Crystal record: In6PNAs2Sb2 (P1)

In6PNAs2Sb2 was derived from Ga3PAsSb (Cm; itself made from GaAs by substitution) by replacing Ga by In, then replacing 50% of the P by N in an ordered pattern.

PBE: plane-wave DFT (VASP), gave the structure
MACE-MPA-0: machine-learned potential, relaxed for itself

Computing times, on virtual CPUs of a shared server
Method | k-points | One run
PBE (VASP) | 5×6×5 | 3 min on 12 CPUs
MACE-MPA-0 | n/a | under 1 s on 1 CPU
One run is the wall time to compute the 12-atom cell from scratch, at fixed geometry with those k-points, plus any analysis of its bands, orbitals and charges, which differs between methods.

The formation energy's elemental references include orthorhombic P.

data_In6PNAs2Sb2
_symmetry_space_group_name_H-M 'P1'
_symmetry_Int_Tables_number 1
_cell_length_a 7.437
_cell_length_b 7.446
_cell_length_c 7.477
_cell_angle_alpha 60.2
_cell_angle_beta 80.64
_cell_angle_gamma 70.75
loop_
_atom_site_label
_atom_site_fract_x
_atom_site_fract_y
_atom_site_fract_z
N1 0.1233 0.294 0.6596
P1 0.631 0.8002 0.6646
In1 0.0228 0.0496 0.9487
In2 0.5198 0.5201 0.9938
In3 0.0081 0.6252 0.6489
In4 0.4471 0.1805 0.6537
In5 0.007 0.3094 0.3929
In6 0.4991 0.8181 0.3615
As1 0.6249 0.4478 0.3516
As2 0.1215 0.9579 0.3296
Sb1 0.1221 0.6208 0.0027
Sb2 0.6233 0.1265 0.9924

At 0 K, MACE-MPA-0 finds no imaginary vibration at the zone centre. Its PBE energy of mixing from In3PAsSb and In3NAsSb in the Cm structure is +6 meV/atom.

Formation energy (eV/atom): PBE gives −0.057, MACE-MPA-0 gives −0.084
Volume per atom (Å³): PBE gives 28.27, MACE-MPA-0 gives 27.97
Bulk modulus (GPa): MACE-MPA-0 gives 55

It has no band gap in PBE.